Relaxed structures: Sn3Ge3Se5Te

In Sn3Ge3Se5Te, every Ge atom was replaced by Zn, Cd, Hg or Pb. Each began in the structure of Sn3Ge3Se5Te, and the atoms and the lattice relaxed within its symmetry.

Sn3Ge3Se5Te (P3m1), relaxed in r2SCAN (VASP):
{"group": "P3m1", "cell": {"a": 4.115, "c": 21.709}, "sites": [["Ge", "1b", "1/3", "2/3", 0.1641], ["Ge", "1b", "1/3", "2/3", 0.6845], ["Ge", "1c", "2/3", "1/3", 0.8368], ["Se", "1a", 0, 0, 0.7428], ["Se", "1b", "1/3", "2/3", 0.4152], ["Se", "1b", "1/3", "2/3", 0.8957], ["Se", "1c", "2/3", "1/3", 0.0702], ["Se", "1c", "2/3", "1/3", 0.5901], ["Sn", "1a", 0, 0, 0.0005], ["Sn", "1a", 0, 0, 0.5206], ["Sn", "1c", "2/3", "1/3", 0.3458], ["Te", "1a", 0, 0, 0.2335]]}

Sn3Ge3Se5Te (P3m1), relaxed in SCAN+rVV10 (VASP):
{"group": "P3m1", "cell": {"a": 4.098, "c": 21.187}, "sites": [["Ge", "1b", "1/3", "2/3", 0.1628], ["Ge", "1b", "1/3", "2/3", 0.6834], ["Ge", "1c", "2/3", "1/3", 0.8342], ["Se", "1a", 0, 0, 0.7446], ["Se", "1b", "1/3", "2/3", 0.4159], ["Se", "1b", "1/3", "2/3", 0.8963], ["Se", "1c", "2/3", "1/3", 0.0728], ["Se", "1c", "2/3", "1/3", 0.5925], ["Sn", "1a", 0, 0, 0.5195], ["Sn", "1a", 0, 0, 0.9998], ["Sn", "1c", "2/3", "1/3", 0.3436], ["Te", "1a", 0, 0, 0.2345]]}

Sn3Zn3Se5Te (P3m1), unstable to distortion according to a learned potential, relaxed in PBEsol (GPAW):
{"group": "P3m1", "cell": {"a": 3.984, "c": 19.875}, "sites": [["Se", "1a", 0, 0, 0.7557], ["Se", "1b", "1/3", "2/3", 0.4297], ["Se", "1b", "1/3", "2/3", 0.8988], ["Se", "1c", "2/3", "1/3", 0.0843], ["Se", "1c", "2/3", "1/3", 0.6128], ["Sn", "1a", 0, 0, 0.5178], ["Sn", "1a", 0, 0, 0.9861], ["Sn", "1c", "2/3", "1/3", 0.3339], ["Te", "1a", 0, 0, 0.2344], ["Zn", "1b", "1/3", "2/3", 0.1471], ["Zn", "1b", "1/3", "2/3", 0.6776], ["Zn", "1c", "2/3", "1/3", 0.8219]]}

Sn3Pb3Se5Te (P3m1), relaxed in r2SCAN (VASP):
{"group": "P3m1", "cell": {"a": 4.352, "c": 21.37}, "sites": [["Pb", "1b", "1/3", "2/3", 0.1596], ["Pb", "1b", "1/3", "2/3", 0.6654], ["Pb", "1c", "2/3", "1/3", 0.833], ["Se", "1a", 0, 0, 0.7489], ["Se", "1b", "1/3", "2/3", 0.4223], ["Se", "1b", "1/3", "2/3", 0.9174], ["Se", "1c", "2/3", "1/3", 0.0755], ["Se", "1c", "2/3", "1/3", 0.5805], ["Sn", "1a", 0, 0, 0.5022], ["Sn", "1a", 0, 0, 0.9964], ["Sn", "1c", "2/3", "1/3", 0.3441], ["Te", "1a", 0, 0, 0.2547]]}

Sn3Pb3Se5Te (P3m1), relaxed in SCAN+rVV10 (VASP):
{"group": "P3m1", "cell": {"a": 4.309, "c": 21.68}, "sites": [["Pb", "1b", "1/3", "2/3", 0.1667], ["Pb", "1b", "1/3", "2/3", 0.6707], ["Pb", "1c", "2/3", "1/3", 0.8386], ["Se", "1a", 0, 0, 0.7429], ["Se", "1b", "1/3", "2/3", 0.4161], ["Se", "1b", "1/3", "2/3", 0.9115], ["Se", "1c", "2/3", "1/3", 0.0708], ["Se", "1c", "2/3", "1/3", 0.5748], ["Sn", "1a", 0, 0, 0.0024], ["Sn", "1a", 0, 0, 0.5067], ["Sn", "1c", "2/3", "1/3", 0.3482], ["Te", "1a", 0, 0, 0.2507]]}

Sn3Cd3Se5Te (P3m1), held on the lattice of Sn3Ge3Se5Te, relaxed in PBEsol (GPAW):
{"group": "P3m1", "cell": {"a": 4.092, "c": 20.356}, "sites": [["Cd", "1b", "1/3", "2/3", 0.154], ["Cd", "1b", "1/3", "2/3", 0.674], ["Cd", "1c", "2/3", "1/3", 0.8276], ["Se", "1a", 0, 0, 0.7517], ["Se", "1b", "1/3", "2/3", 0.4258], ["Se", "1b", "1/3", "2/3", 0.9054], ["Se", "1c", "2/3", "1/3", 0.0796], ["Se", "1c", "2/3", "1/3", 0.5984], ["Sn", "1a", 0, 0, 0.5117], ["Sn", "1a", 0, 0, 0.9906], ["Sn", "1c", "2/3", "1/3", 0.3391], ["Te", "1a", 0, 0, 0.2421]]}
